Crystal record: FeAlO4 (I41md)

The starting structure is a calculated one from the Alexandria database (agm002364040).

How was it computed?
Structure relaxed by PBEsol in our DFT code. Relaxed separately: the machine-learned potential PET-OMat-S.

Computing times, on virtual CPUs of a shared AMD EPYC server
Method | k-points | One run
PBEsol (our DFT code) | 6×6×6 | 38 s on 1 CPU
r2SCAN (VASP) | 6×6×6 | not given
HSEsol (our DFT code) | 3×3×3 | 88 s on 1 CPU
HSE06 (VASP) | 3×3×3 | not given
PET-OMat-S | n/a | under 1 s on 1 CPU
PBEsol+DMFT (w2dynamics) | 8×8×8 | not given
One run is the wall time to compute the 12-atom cell from scratch, at fixed geometry with those k-points, plus any analysis of its bands, orbitals and charges, which differs between methods. DMFT's k-points and times are for primitive cells, which can have fewer atoms, and one run covers its bands and all the iterations of its loop.

PBEsol often misses the gap of magnetic compounds like this one. Bulk FeAlO4 was computed with parallel spins. At its relaxed geometry under PBEsol, the lower of two antiparallel starts ends about 30 meV per magnetic atom lower, so the moment, gap and stability given are not the ground state's.

What does the calculation predict?
Property | PBEsol | PET-OMat-S
Formation energy (eV/atom) | −1.894 | n/a
Spin moment per atom (μB) | 0.50 | n/a
Volume per atom (Å³) | 8.92 | 9.76
Bulk modulus (GPa) | 225 | 142
Shear modulus (GPa) | 109 | 55

It has no band gap in PBEsol. Local-orbital PBEsol in the program CP2K has no result, as it didn't converge within the allowed steps. Dynamical mean-field theory (PBEsol+DMFT in w2dynamics; U = 7.2 eV and J = 0.82 eV on Fe d; a static U of 8 eV on O p) describes the paramagnet at 600 K. Such results depend on U and J, and a gap is typically 0.6 eV off. The paramagnet is an insulator, whose states are 26% Fe d just below the gap and 74% just above. It has a gap of about 0.9 eV and unscreened d moments of up to 2.8 μB.

What is known of its stability?
At 0 K, PBEsol finds no imaginary vibration at the zone centre.

Where are the atoms?
The crystal is tetragonal (I41md). Its primitive cell in POSCAR format:
FeAlO4
1.0
-3.0894 3.0894 2.8027
3.0894 -3.0894 2.8027
3.0894 3.0894 -2.8027
O Al Fe
8 2 2
Direct
0.5397 0.2366 0.3031
0.9866 0.1834 0.1969
0.9334 0.2366 0.6969
0.9866 0.7897 0.8031
0.0591 0.7522 0.307
0.5022 0.6952 0.193
0.4452 0.7522 0.693
0.5022 0.3091 0.807
0.24 0.24 0
0.99 0.49 0.5
0.754 0.754 0
0.504 0.004 0.5